Crystal record: BaPdZn2 (R3m)

This crystal was modelled from BaCuZn2 (R3m) by replacing Cu by Pd.

The DFT code relaxed the cell in r2SCAN, with the DFT code's soft PAW datasets, plane waves to 500 eV, Gaussian smearing of 0.1 eV. A copy was also relaxed with the hybrid HSE06.

Computing times, on virtual CPUs of a shared AMD EPYC server
Method | k-points | One run
r2SCAN | 10×10×10 | 78 s on 1 CPU
r2SCAN+SOC | 10×10×10 | 1.7 min on 2 CPUs
HISS | 8×8×8 | 62 s on 6 CPUs
HSE06 | 8×8×8 | 68 s on 6 CPUs
One run is the wall time to compute the 4-atom cell from scratch, at fixed geometry with those k-points, plus any analysis of its bands, orbitals and charges, which differs between methods.

The plasma energy is the unscreened one, from the bands' slopes on the Fermi surface, which was sampled on a fine grid of its own, and not on the k-mesh. It is not the plasmon's energy, which is shifted by transitions between bands. Among metals that have been measured, Drude fits to optical data mostly come within 10% of such values for simple and noble metals. They are up to about 40% lower for transition metals and their compounds, and lower still for strongly correlated ones. The mean over directions is a root mean square, and can be far from the value in any one direction: here the values in the basal plane and along c differ by a factor of up to 1.7. The resistivity is only the part that phonons cause in a perfect, ordered crystal, by the Boltzmann equation with harmonic phonons and no thermal expansion. In tests, half of 74 compounds measured 1.1 to 2 times r2SCAN's value, or 1.2 to 2.1 times PBEsol's, in part from their defects. A quarter measured more, carbides often several times as much, and a few about a third less than was computed. The mean over directions is the inverse of the mean conductivity, and is near a polycrystal's value. HSE06 tends to make a metal's bands too wide and its moments too large, so a GGA is often nearer to measurement.

Property | r2SCAN | HSE06
Formation energy (eV/atom) | −0.464 | −0.505
Volume per atom (Å³) | 24.32 | 25.00
Resistivity from phonons at 300 K (mean over directions), in μΩ cm | 30.7 | n/a
Drude plasma energy (mean over directions), in eV | 5.03 | n/a

It has no band gap in r2SCAN. It has none in HISS or HSE06 either.

At 0 K, r2SCAN finds no imaginary vibration in a supercell of 256 atoms.

Trigonal, R3m (No. 160, hexagonal axes), with a = 4.456 Å, c = 16.973 Å
Pd 3a (0, 0, 0.1875)
Zn 3a (0, 0, 0.5110), 3a (0, 0, 0.8117)
Ba 3a (0, 0, 0.9997)